Relaxed structures: K2TeI4

In K2TeI4, one I atom in 16 was replaced by Se or Br. All runs used one cell of 28 atoms, in which the atoms and the lattice relaxed.

K2TeI4 (I4/mmm), relaxed in HSE06 (VASP):
{"group": "I4/mmm", "cell": {"a": 8.357, "c": 9.241}, "sites": [["I", "8h", 0.2498, 0.2498, 0.5], ["K", "4d", 0, 0.5, 0.25], ["Te", "2a", 0, 0, 0]]}

K2TeI4 (I4/mmm), relaxed in N12-SX (VASP):
{"group": "I4/mmm", "cell": {"a": 8.332, "c": 9.092}, "sites": [["I", "8h", 0.2489, 0.2489, 0.5], ["K", "4d", 0, 0.5, 0.25], ["Te", "2a", 0, 0, 0]]}

K2TeI4 (I4/mmm), relaxed in vdW-DF2 (SIESTA):
{"group": "I4/mmm", "cell": {"a": 8.495, "c": 8.975}, "sites": [["I", "8h", 0.2406, 0.2406, 0.5], ["K", "4d", 0, 0.5, 0.25], ["Te", "2a", 0, 0, 0]]}

Se substituting for I in K2TeI4 (I4/mmm), 1 in 16, spin-polarized, relaxed in HSE06 (VASP):
{"group": "Imm2", "cell": {"a": 11.632, "b": 18.359, "c": 12.009}, "sites": [["I", "2a", 0, 0, 0.7488], ["I", "2b", 0, 0.5, 0.2445], ["I", "2b", 0, 0.5, 0.7519], ["I", "4c", 0.2454, 0, 0.4945], ["I", "4c", 0.2466, 0.5, 0.5063], ["I", "4d", 0, 0.248, 0.2538], ["I", "4d", 0, 0.2535, 0.7463], ["I", "8e", 0.2458, 0.2484, 0.9998], ["K", "8e", 0.2419, 0.1226, 0.7445], ["K", "8e", 0.25, 0.3756, 0.7536], ["Se", "2a", 0, 0, 0.2344], ["Te", "2a", 0, 0, 0.0312], ["Te", "2b", 0, 0.5, 0.9964], ["Te", "4d", 0, 0.2518, 0.4997]]}

Se substituting for I in K2TeI4 (I4/mmm), 1 in 16, spin-polarized, relaxed in PBEsol (VASP):
{"group": "Imm2", "cell": {"a": 11.39, "b": 17.792, "c": 11.761}, "sites": [["I", "2a", 0, 0, 0.7485], ["I", "2b", 0, 0.5, 0.2493], ["I", "2b", 0, 0.5, 0.7469], ["I", "4c", 0.2402, 0, 0.4961], ["I", "4c", 0.2411, 0.5, 0.5016], ["I", "4d", 0, 0.2495, 0.2495], ["I", "4d", 0, 0.2548, 0.752], ["I", "8e", 0.2406, 0.2481, 0.0001], ["K", "8e", 0.2439, 0.1238, 0.7456], ["K", "8e", 0.2456, 0.1228, 0.2522], ["Se", "2a", 0, 0, 0.2393], ["Te", "2a", 0, 0, 0.0279], ["Te", "2b", 0, 0.5, 0.9965], ["Te", "4d", 0, 0.2531, 0.501]]}

Se substituting for I in K2TeI4 (I4/mmm), 1 in 16, spin-polarized, relaxed in r2SCAN (VASP):
{"group": "Imm2", "cell": {"a": 11.597, "b": 18.011, "c": 11.991}, "sites": [["I", "2a", 0, 0, 0.749], ["I", "2b", 0, 0.5, 0.2471], ["I", "2b", 0, 0.5, 0.75], ["I", "4c", 0.2425, 0, 0.495], ["I", "4c", 0.2435, 0.5, 0.5044], ["I", "4d", 0, 0.2486, 0.2513], ["I", "4d", 0, 0.2538, 0.7483], ["I", "8e", 0.243, 0.2484, 0.9997], ["K", "8e", 0.2433, 0.1231, 0.7454], ["K", "8e", 0.2482, 0.1238, 0.2525], ["Se", "2a", 0, 0, 0.2371], ["Te", "2a", 0, 0, 0.0321], ["Te", "2b", 0, 0.5, 0.9965], ["Te", "4d", 0, 0.2522, 0.5]]}

Se substituting for I in K2TeI4 (I4/mmm), 1 in 16, spin-polarized, relaxed in N12-SX (VASP):
{"group": "Imm2", "cell": {"a": 11.54, "b": 18.069, "c": 12.014}, "sites": [["I", "2a", 0, 0, 0.7486], ["I", "2b", 0, 0.5, 0.2453], ["I", "2b", 0, 0.5, 0.7524], ["I", "4c", 0.2432, 0, 0.4945], ["I", "4c", 0.2445, 0.5, 0.5056], ["I", "4d", 0, 0.2488, 0.2539], ["I", "4d", 0, 0.2537, 0.7463], ["I", "8e", 0.2436, 0.2483, 0.9999], ["K", "8e", 0.2434, 0.1231, 0.7448], ["K", "8e", 0.248, 0.1239, 0.2533], ["Se", "2a", 0, 0, 0.2345], ["Te", "2a", 0, 0, 0.0299], ["Te", "2b", 0, 0.5, 0.9966], ["Te", "4d", 0, 0.2522, 0.5002]]}

Br substituting for I in K2TeI4 (I4/mmm), 1 in 16, relaxed in HSE06 (VASP):
{"group": "Imm2", "cell": {"a": 11.641, "b": 18.419, "c": 11.904}, "sites": [["Br", "2a", 0, 0, 0.763], ["I", "2a", 0, 0, 0.2438], ["I", "2b", 0, 0.5, 0.2488], ["I", "2b", 0, 0.5, 0.7524], ["I", "4c", 0.2454, 0, 0.5017], ["I", "4c", 0.2463, 0.5, 0.4982], ["I", "4d", 0, 0.2493, 0.748], ["I", "4d", 0, 0.2521, 0.2513], ["I", "8e", 0.2462, 0.2498, 0.9995], ["K", "8e", 0.2404, 0.1221, 0.7501], ["K", "8e", 0.249, 0.3739, 0.7498], ["Te", "2a", 0, 0, 0.998], ["Te", "2b", 0, 0.5, 0.0022], ["Te", "4d", 0, 0.2506, 0.4981]]}

Br substituting for I in K2TeI4 (I4/mmm), 1 in 16, relaxed in PBEsol (VASP):
{"group": "Imm2", "cell": {"a": 11.443, "b": 17.858, "c": 11.649}, "sites": [["Br", "2a", 0, 0, 0.2421], ["I", "2a", 0, 0, 0.7507], ["I", "2b", 0, 0.5, 0.2529], ["I", "2b", 0, 0.5, 0.7458], ["I", "4c", 0.2412, 0, 0.499], ["I", "4c", 0.242, 0.5, 0.5013], ["I", "4d", 0, 0.25, 0.2469], ["I", "4d", 0, 0.2527, 0.7542], ["I", "8e", 0.2419, 0.2496, 0.0003], ["K", "8e", 0.2412, 0.1223, 0.2502], ["K", "8e", 0.2499, 0.1259, 0.7501], ["Te", "2a", 0, 0, 0.0023], ["Te", "2b", 0, 0.5, 0.9982], ["Te", "4d", 0, 0.2512, 0.5016]]}

Br substituting for I in K2TeI4 (I4/mmm), 1 in 16, relaxed in r2SCAN (VASP):
{"group": "Imm2", "cell": {"a": 11.624, "b": 18.064, "c": 11.882}, "sites": [["Br", "2a", 0, 0, 0.2397], ["I", "2a", 0, 0, 0.7542], ["I", "2b", 0, 0.5, 0.25], ["I", "2b", 0, 0.5, 0.7489], ["I", "4c", 0.2428, 0, 0.4984], ["I", "4c", 0.244, 0.5, 0.5017], ["I", "4d", 0, 0.2493, 0.2497], ["I", "4d", 0, 0.2525, 0.7511], ["I", "8e", 0.2438, 0.2497, 0.0003], ["K", "8e", 0.2407, 0.1221, 0.25], ["K", "8e", 0.2496, 0.374, 0.2501], ["Te", "2a", 0, 0, 0.0024], ["Te", "2b", 0, 0.5, 0.998], ["Te", "4d", 0, 0.2508, 0.5017]]}

Br substituting for I in K2TeI4 (I4/mmm), 1 in 16, relaxed in N12-SX (VASP):
{"group": "Imm2", "cell": {"a": 11.595, "b": 18.122, "c": 11.869}, "sites": [["Br", "2a", 0, 0, 0.2389], ["I", "2a", 0, 0, 0.756], ["I", "2b", 0, 0.5, 0.2484], ["I", "2b", 0, 0.5, 0.7504], ["I", "4c", 0.2441, 0, 0.4983], ["I", "4c", 0.2451, 0.5, 0.5013], ["I", "4d", 0, 0.2492, 0.2512], ["I", "4d", 0, 0.2523, 0.7495], ["I", "8e", 0.245, 0.2498, 0.0004], ["K", "8e", 0.2405, 0.122, 0.25], ["K", "8e", 0.2493, 0.3739, 0.25], ["Te", "2a", 0, 0, 0.0023], ["Te", "2b", 0, 0.5, 0.9979], ["Te", "4d", 0, 0.2507, 0.5018]]}

Br substituting for I in K2TeI4 (I4/mmm), 1 in 16, relaxed in vdW-DF2 (SIESTA):
{"group": "Imm2", "cell": {"a": 11.747, "b": 17.895, "c": 12.175}, "sites": [["Br", "2a", 0, 0, 0.7536], ["I", "2a", 0, 0, 0.2502], ["I", "2b", 0, 0.5, 0.2559], ["I", "2b", 0, 0.5, 0.7453], ["I", "4c", 0.2331, 0, 0.5022], ["I", "4c", 0.2354, 0.5, 0.4986], ["I", "4d", 0, 0.2493, 0.755], ["I", "4d", 0, 0.2527, 0.244], ["I", "8e", 0.2351, 0.2498, 0.9999], ["K", "8e", 0.2403, 0.1219, 0.7496], ["K", "8e", 0.2498, 0.3739, 0.7504], ["Te", "2a", 0, 0, 0.9973], ["Te", "2b", 0, 0.5, 0.0022], ["Te", "4d", 0, 0.2509, 0.4982]]}
